Relaxed structures: MgZn3O4

The amount of N in MgZn3O4 was varied, by putting it in place of one O atom (site 4 of 4) in cells of 32, 16 and 8 atoms. In each cell the atoms and the lattice relaxed.

N substituting for O (site 4 of 4) in MgZn3O4 (Pm), 6.25% N, spin-polarized, relaxed in PBE (Quantum ESPRESSO):
32
Lattice="-5.2353 0 -5.6259 5.3068 0 -5.692 5.2711 -6.6117 -0.0331" pbc="T T T"
O 3.339 -4.959 -10.407
Zn 2.716 -3.315 -9.453
O 0.672 -0.023 -9.43
Zn 0.036 -3.303 -7.553
Zn 5.308 -3.301 -7.575
O 3.3 -6.61 -7.539
O 3.3 -3.308 -7.539
Zn 0.037 -0.005 -7.542
O 3.305 -0.018 -7.539
Mg 2.685 -4.959 -6.663
O 5.994 -4.959 -6.672
Mg 7.983 -4.959 -6.681
O 0.693 -4.959 -6.602
O 0.678 -1.657 -6.606
Mg 2.676 -1.659 -6.625
Mg -2.595 -1.646 -6.592
Zn 5.272 -4.959 -4.814
Zn 0.044 -4.959 -4.697
O -1.995 -1.668 -4.7
Zn 5.283 -1.668 -4.745
Zn 0.012 -1.638 -4.712
O 3.276 -1.638 -4.733
N 3.315 -4.959 -4.64
Zn 2.666 -6.595 -3.797
O 5.933 -6.591 -3.819
Zn 7.952 -6.602 -3.827
O 0.636 -3.283 -3.771
Zn 2.666 -3.323 -3.797
O 5.933 -3.326 -3.819
O 3.27 -3.288 -1.88
Zn 0 -0.003 -1.894
O 0.643 -1.649 -0.947

N substituting for O (site 4 of 4) in MgZn3O4 (Pm), 12.5% N, spin-polarized, relaxed in PBE (Quantum ESPRESSO):
16
Lattice="-5.2821 -3.3065 0.0409 5.2821 -3.3065 -0.0409 -0.0442 3.3065 5.6531" pbc="T T T"
Zn -0.049 -1.653 0.893
O 3.26 -1.653 0.935
Zn -0.013 -4.96 0.963
N -2.004 -1.653 1.026
Zn -2.64 -3.28 1.892
O 0.617 -3.284 1.875
Zn 2.642 -3.333 1.851
O 0.617 -0.022 1.875
Zn -0.044 -3.311 3.764
O -2.048 0.009 3.814
Zn -0.044 0.004 3.764
O 3.234 -0.009 3.773
Mg 2.589 -1.653 4.648
Mg -2.647 -1.653 4.723
O 0.593 -1.653 4.71
O 0.642 1.653 4.681

N substituting for O (site 4 of 4) in MgZn3O4 (Pm), 25% N, spin-polarized, relaxed in PBE (Quantum ESPRESSO):
8
Lattice="0 -3.2123 0 -5.3531 0 0.0005 0.0007 0 -5.7311" pbc="T T T"
N -1.999 -1.606 -4.774
Zn -0.043 -1.606 -4.77
O -4.662 0 -3.793
Zn -2.65 0 -3.826
O -2.042 0 -1.918
Zn -0.04 0 -1.917
Mg -2.708 -1.606 -0.983
O -4.702 -1.606 -0.942
